Relaxed structures: ZrGeO4

In ZrGeO4 at 6 GPa, every Zr atom was replaced by Mo or Hf. Each began in the structure of ZrGeO4, and the atoms and the lattice relaxed at 6 GPa within its symmetry.

MoGeO4 (I-4m2), at 6 GPa, relaxed in PBEsol (GPAW):
{"group": "I-4m2", "cell": {"a": 3.75, "c": 9.718}, "sites": [["Ge", "2a", 0, 0, 0], ["Mo", "2d", 0, 0.5, 0.75], ["O", "4e", 0, 0, 0.1956], ["O", "4f", 0, 0.5, 0.5426]]}

HfGeO4 (I-4m2), at 6 GPa, relaxed in PBEsol (GPAW) (doubtful):
{"group": "I-4m2", "cell": {"a": 3.792, "c": 10.032}, "sites": [["Ge", "2a", 0, 0, 0], ["Hf", "2d", 0, 0.5, 0.75], ["O", "4e", 0, 0, 0.187], ["O", "4f", 0, 0.5, 0.5364]]}
